Crystal record: Y2Sc5N7 (R-3m)

The starting structure is that of ScN (Fm-3m), with 2/7 of the Sc replaced by Y in one ordered arrangement.

Method
Structure relaxed by PBEsol in the program VASP. Also run on that structure: r2SCAN (VASP). Relaxed separately: the machine-learned potential PET-MAD-S 1.6.

Computing times, on virtual CPUs of a shared server
Method | k-points | One run
PBEsol (VASP) | 8×8×8 | 3.4 min on 8 CPUs
r2SCAN (VASP) | 8×8×8 | 16 min on 8 CPUs
PET-MAD-S 1.6 | n/a | under 1 s on 1 CPU
One run is the wall time to compute the 14-atom cell from scratch, at fixed geometry with those k-points, plus any analysis of its bands, orbitals and charges, which differs between methods.

Properties
Method | Band gap (eV) | Formation energy (eV/atom) | Volume per atom (Å³) | Bulk modulus (GPa)
PBEsol | 0.00 | −1.990 | 12.06 | n/a
PET-MAD-S 1.6 | n/a | −2.113 | 12.22 | 174
r2SCAN | 0.30 | n/a | n/a | n/a

It has no band gap in PBEsol.

Stability
At 0 K, PET-MAD-S 1.6 finds no imaginary vibration in a supercell of 56 atoms.

Structure
data_Y2Sc5N7
_symmetry_space_group_name_H-M 'R-3m'
_symmetry_Int_Tables_number 166
_cell_length_a 3.243
_cell_length_b 3.243
_cell_length_c 55.589
_cell_angle_alpha 90
_cell_angle_beta 90
_cell_angle_gamma 120
loop_
_atom_site_label
_atom_site_fract_x
_atom_site_fract_y
_atom_site_fract_z
N1 0 0 0.2126
N2 0 0 0.5
N3 0 0 0.0689
N4 0 0 0.3563
Sc1 0 0 0.1437
Sc2 0 0 0.2874
Sc3 0 0 0
Y1 0 0 0.4281

Y has 6 N at 2.36 Å; Sc has 6 N at 2.27 Å.